Relaxed structures: Sn2CGe

Films of Sn2CGe with (10-10) faces were cut to different thicknesses. Each has the bulk's composition, and bare surfaces. Indices refer to the conventional cell of the ordered crystal (P63mc). The in-plane lattice was held at the bulk's, and all atoms relaxed.

Sn2CGe (P63mc), relaxed in PBEsol:
{"group": "P6_3mc", "cell": {"a": 3.898, "c": 13.249}, "sites": [["C", "2a", 0, 0, 0.0004], ["Ge", "2b", "1/3", "2/3", 0.2548], ["Sn", "2a", 0, 0, 0.1662], ["Sn", "2b", "1/3", "2/3", 0.4546]]}

The (10-10) surface of Sn2CGe (P63mc), 6.8 Å film, relaxed in PBEsol:
16
Lattice="3.8975 0 0 0 13.249 0 0 0 18.6272" pbc="T T F"
Ge 0 3.228 5.988
Sn 0 1.017 7.411
Sn 1.949 4.265 7.513
Sn 1.949 11.162 7.472
C 1.949 6.359 7.783
C 1.949 0.029 7.988
Sn 0 7.136 8.371
Ge 0 9.836 8.574
Ge 1.949 3.211 10.053
Sn 1.949 0.512 10.257
C 0 6.654 10.639
C 0 12.983 10.844
Sn 0 10.889 11.115
Sn 0 4.538 11.156
Sn 1.949 7.641 11.216
Ge 1.949 9.853 12.639

The (10-10) surface of Sn2CGe (P63mc), 10.1 Å film, relaxed in PBEsol:
24
Lattice="3.8975 0 0 0 13.249 0 0 0 22.0035" pbc="T T F"
Ge 0 3.246 5.862
Sn 1.949 11.196 7.173
Sn 0 1.069 7.399
Sn 1.949 4.335 7.412
C 1.949 0.03 8.023
C 1.949 6.355 8.029
Ge 0 9.862 8.502
Sn 0 7.117 8.711
Ge 1.949 3.221 9.869
Sn 1.949 0.584 10.189
C 0 6.542 10.911
Sn 0 10.992 10.892
Sn 0 4.368 11.112
C 0 13.166 11.093
Sn 1.949 7.208 11.814
Ge 1.949 9.845 12.135
Sn 0 0.492 13.292
Ge 0 3.238 13.501
C 1.949 6.655 13.98
C 1.949 12.98 13.975
Sn 0 7.693 14.604
Sn 1.949 10.959 14.592
Sn 1.949 4.572 14.83
Ge 0 9.87 16.142

The (10-10) surface of Sn2CGe (P63mc), 13.5 Å film, relaxed in PBEsol:
32
Lattice="3.8975 0 0 0 13.249 0 0 0 25.3798" pbc="T T F"
Ge 0 3.28 5.817
Sn 1.949 11.362 6.987
Sn 1.949 4.424 7.341
Sn 0 1.154 7.468
C 1.949 0.089 8.087
C 1.949 6.336 8.228
Ge 0 9.883 8.383
Sn 0 7.15 8.869
Ge 1.949 3.199 9.764
Sn 1.949 0.557 10.254
Sn 0 10.908 10.797
Sn 0 4.398 10.982
C 0 6.577 11.077
C 0 13.074 11.184
Sn 1.949 7.135 12.082
Ge 1.949 9.789 12.12
Sn 0 0.51 13.298
Ge 0 3.165 13.259
C 1.949 6.449 14.196
C 1.949 13.201 14.303
Sn 1.949 11.022 14.397
Sn 1.949 4.283 14.583
Sn 0 7.181 15.126
Ge 0 9.824 15.616
Sn 1.949 0.526 16.51
Ge 1.949 3.259 16.997
C 0 12.96 17.152
C 0 6.713 17.293
Sn 1.949 7.779 17.912
Sn 0 11.048 18.038
Sn 0 4.737 18.393
Ge 1.949 9.904 19.563

The (10-10) surface of Sn2CGe (P63mc), 16.9 Å film, relaxed in PBEsol:
40
Lattice="3.8975 0 0 0 13.249 0 0 0 28.7561" pbc="T T F"
Ge 0 3.315 5.819
Sn 1.949 11.466 7.019
Sn 1.949 4.499 7.319
Sn 0 1.239 7.56
C 1.949 0.149 8.172
C 1.949 6.35 8.325
Ge 0 9.904 8.335
Sn 0 7.176 8.956
Ge 1.949 3.222 9.724
Sn 1.949 0.602 10.345
Sn 0 10.932 10.747
Sn 0 4.414 10.939
C 0 6.582 11.182
C 0 13.073 11.256
Ge 1.949 9.798 12.024
Sn 1.949 7.158 12.182
Ge 0 3.114 13.184
Sn 0 0.453 13.378
C 1.949 6.477 14.327
Sn 1.949 10.907 14.34
Sn 1.949 4.282 14.416
C 1.949 13.102 14.429
Sn 0 7.077 15.378
Ge 0 9.739 15.572
Sn 1.949 0.533 16.574
Ge 1.949 3.173 16.732
C 0 6.448 17.5
C 0 13.207 17.574
Sn 0 11.038 17.817
Sn 0 4.308 18.009
Sn 1.949 7.227 18.411
Ge 1.949 9.847 19.032
Sn 0 0.551 19.8
Ge 0 3.28 20.421
C 1.949 12.975 20.431
C 1.949 6.774 20.584
Sn 0 7.863 21.196
Sn 1.949 11.123 21.437
Sn 1.949 4.841 21.738
Ge 0 9.94 22.937
